Monoclinic Ba2SrCaSe3S from first principles

This crystal was derived from Ba2SrCaSe4 (P2/m) by replacing 25% of the Se by S in an ordered pattern, then rearranging the S and Se atoms into a pattern of space group C2/m.

Our DFT code relaxed the cell in HSE06, with our DFT code's soft PAW datasets, plane waves to 420 eV, Gaussian smearing of 0.02 eV. A copy was also relaxed with r2SCAN (our DFT code), the machine-learned potential SevenNet-l3i5 and PBEsol (our DFT code).

Computing times, on virtual CPUs of a shared AMD EPYC server
Method | k-points | One run
HSE06 (our DFT code) | 4×4×4 | 3.5 min on 8 CPUs
PBEsol (our DFT code) | 4×4×4 | 2.1 min on 1 CPU
r2SCAN (our DFT code) | 4×4×4 | 1.9 min on 2 CPUs
TPSSh (VASP) | 2×2×2 | not given
SevenNet-l3i5 | n/a | under 1 s on 1 CPU
One run is the wall time to compute the 16-atom cell from scratch, at fixed geometry with those k-points, plus any analysis of its bands, orbitals and charges, which differs between methods. Semilocal runs correct the energies, forces and stresses of TPSSh (VASP) for a coarse k-mesh, and a single run's time leaves them out.

The formation energy's elemental references include the S8 molecule.

Monoclinic, C2/m (No. 12), with a = 15.452 Å, b = 8.944 Å, c = 8.955 Å, β = 125.3°
Ca 4f (1/4, 1/4, 1/2)
Se 8j (0.0092, 0.250, 0.268), 4i (0.2456, 0, 0.728)
S 4i (0.2539, 0, 0.267)
Sr 2d (0, 1/2, 1/2), 2c (0, 0, 1/2)
Ba 4e (1/4, 1/4, 0), 2a (0, 0, 0), 2b (0, 1/2, 0)

Ca has 2 S at 3.08 and 4 Se at 3.04 to 3.06 Å.

At 0 K, SevenNet-l3i5 finds no imaginary vibration in a supercell of 32 atoms. In HSE06 another ordering, of space group Pm, lies 9 meV/atom lower.

Property | HSE06 | r2SCAN | SevenNet-l3i5 | PBEsol
Band gap (eV) | 2.87 | 2.40 | n/a | 1.82
Formation energy (eV/atom) | −2.237 | −2.349 | −2.036 | −2.058
Volume per atom (Å³) | 31.58 | 31.67 | 32.17 | 30.42
Bulk modulus (GPa) | n/a | n/a | 40 | n/a
Harmonic-mean electron mass (m_e) | n/a | 0.419 | n/a | 0.394
Harmonic-mean hole mass (m_e) | n/a | 0.55 | n/a | 0.46

In HSE06 the gap is direct in this ordered cell.